Relaxed structures: Ti3Nb2Ru5

Films of Ti3Nb2Ru5 were cut with (110) or (101) faces. Each has the bulk's composition, and bare surfaces. Indices refer to the conventional cell of the ordered crystal (P4/mmm). On the cubic axes of the simpler crystal in which Ti and Nb aren't told apart, (110) is of the type {110} and (101) is of the type {510}. The in-plane lattice was held at the bulk's, and all atoms relaxed.

Ti3Nb2Ru5 (P4/mmm), relaxed in PBEsol:
{"group": "P4/mmm", "cell": {"a": 3.064, "c": 15.593}, "sites": [["Nb", "2g", 0, 0, 0.2986], ["Ru", "1c", 0.5, 0.5, 0], ["Ru", "2h", 0.5, 0.5, 0.1927], ["Ru", "2h", 0.5, 0.5, 0.4046], ["Ti", "1b", 0, 0, 0.5], ["Ti", "2g", 0, 0, 0.0973]]}

The (110) surface of Ti3Nb2Ru5 (P4/mmm), 8.7 Å film, relaxed in r2SCAN:
40
Lattice="15.6662 0 0 0 4.3644 0 0 0 19.4994" pbc="T T F"
Nb 4.687 2.182 6.321
Nb 10.979 2.182 6.321
Ti 7.833 2.182 6.404
Ti 1.555 2.182 6.461
Ti 14.112 2.182 6.461
Ru 3.124 0 6.627
Ru 6.276 0 6.626
Ru 9.39 0 6.626
Ru 12.543 0 6.627
Ru 0 0 6.651
Ti 1.522 0 8.627
Nb 4.69 0 8.6
Ti 7.833 0 8.618
Nb 10.977 0 8.6
Ti 14.145 0 8.627
Ru 3.121 2.182 8.643
Ru 6.281 2.182 8.64
Ru 9.385 2.182 8.64
Ru 12.546 2.182 8.643
Ru 0 2.182 8.665
Ru 0 0 10.834
Ru 3.121 0 10.856
Ru 6.281 0 10.859
Ru 9.385 0 10.859
Ru 12.546 0 10.856
Ti 1.522 2.182 10.872
Nb 4.69 2.182 10.9
Ti 7.833 2.182 10.881
Nb 10.977 2.182 10.9
Ti 14.145 2.182 10.872
Ru 0 2.182 12.848
Ru 3.124 2.182 12.872
Ru 6.276 2.182 12.873
Ru 9.39 2.182 12.873
Ru 12.543 2.182 12.872
Ti 1.555 0 13.038
Ti 14.112 0 13.038
Ti 7.833 0 13.095
Nb 4.687 0 13.179
Nb 10.979 0 13.179

The (110) surface of Ti3Nb2Ru5 (P4/mmm), 8.7 Å film, relaxed in PBEsol:
40
Lattice="15.5929 0 0 0 4.3329 0 0 0 19.4994" pbc="T T F"
Nb 4.666 2.166 6.366
Ti 7.796 2.166 6.43
Nb 10.927 2.166 6.366
Ti 1.546 2.166 6.483
Ti 14.047 2.166 6.483
Ru 3.103 0 6.64
Ru 6.251 0 6.638
Ru 9.342 0 6.638
Ru 12.489 0 6.64
Ru 0 0 6.666
Ti 1.515 0 8.638
Nb 4.668 0 8.615
Ti 7.796 0 8.63
Nb 10.925 0 8.615
Ti 14.078 0 8.638
Ru 3.096 2.166 8.65
Ru 6.258 2.166 8.645
Ru 9.335 2.166 8.645
Ru 12.497 2.166 8.65
Ru 0 2.166 8.671
Ru 0 0 10.828
Ru 3.096 0 10.849
Ru 12.497 0 10.849
Ru 6.258 0 10.855
Ru 9.335 0 10.855
Ti 1.515 2.166 10.862
Nb 4.668 2.166 10.884
Ti 7.796 2.166 10.869
Nb 10.925 2.166 10.884
Ti 14.078 2.166 10.862
Ru 0 2.166 12.833
Ru 3.103 2.166 12.859
Ru 6.251 2.166 12.862
Ru 9.342 2.166 12.862
Ru 12.489 2.166 12.859
Ti 1.546 0 13.016
Ti 14.047 0 13.016
Nb 4.666 0 13.133
Ti 7.796 0 13.07
Nb 10.927 0 13.133

The (101) surface of Ti3Nb2Ru5 (P4/mmm), 9.0 Å film, relaxed in r2SCAN:
30
Lattice="15.9673 0 0 0 3.0861 0 0 0 21.4454" pbc="T T F"
Ti 1.561 0 6.71
Ru 9.338 1.543 6.684
Nb 4.563 0 7.098
Ru 12.719 1.543 7.262
Ti 7.626 0 7.641
Ru 15.882 1.543 7.779
Nb 10.835 0 8.061
Ru 2.791 1.543 8.369
Ti 13.938 0 8.786
Ru 5.867 1.543 8.931
Ru 8.882 1.543 9.464
Ti 0.912 0 9.602
Ru 12.031 1.543 10.054
Nb 4.023 0 10.212
Ti 7.093 0 10.723
Ru 15.077 1.543 10.723
Nb 10.163 0 11.233
Ru 2.156 1.543 11.392
Ti 13.275 0 11.843
Ru 5.304 1.543 11.982
Ru 8.32 1.543 12.514
Ti 0.249 0 12.659
Ru 11.396 1.543 13.077
Nb 3.352 0 13.384
Ru 14.272 1.543 13.667
Ti 6.561 0 13.805
Ru 1.468 1.543 14.184
Nb 9.624 0 14.347
Ti 12.626 0 14.736
Ru 4.849 1.543 14.761

The (101) surface of Ti3Nb2Ru5 (P4/mmm), 9.0 Å film, relaxed in PBEsol:
30
Lattice="15.891 0 0 0 3.0638 0 0 0 21.4454" pbc="T T F"
Ti 1.541 0 6.735
Ru 9.308 1.532 6.717
Nb 4.539 0 7.147
Ru 12.668 1.532 7.291
Ti 7.588 0 7.655
Ru 15.783 1.532 7.79
Nb 10.786 0 8.092
Ru 2.759 1.532 8.373
Ti 13.872 0 8.81
Ru 5.851 1.532 8.94
Ru 8.837 1.532 9.469
Ti 0.909 0 9.606
Ru 11.982 1.532 10.062
Nb 4.005 0 10.21
Ti 7.059 0 10.723
Ru 15.005 1.532 10.723
Nb 10.114 0 11.235
Ru 2.137 1.532 11.384
Ti 13.209 0 11.839
Ru 5.282 1.532 11.977
Ru 8.268 1.532 12.505
Ti 0.247 0 12.636
Ru 11.36 1.532 13.073
Nb 3.333 0 13.353
Ru 14.227 1.532 13.655
Ti 6.531 0 13.791
Ru 1.451 1.532 14.154
Nb 9.58 0 14.298
Ti 12.578 0 14.71
Ru 4.81 1.532 14.728
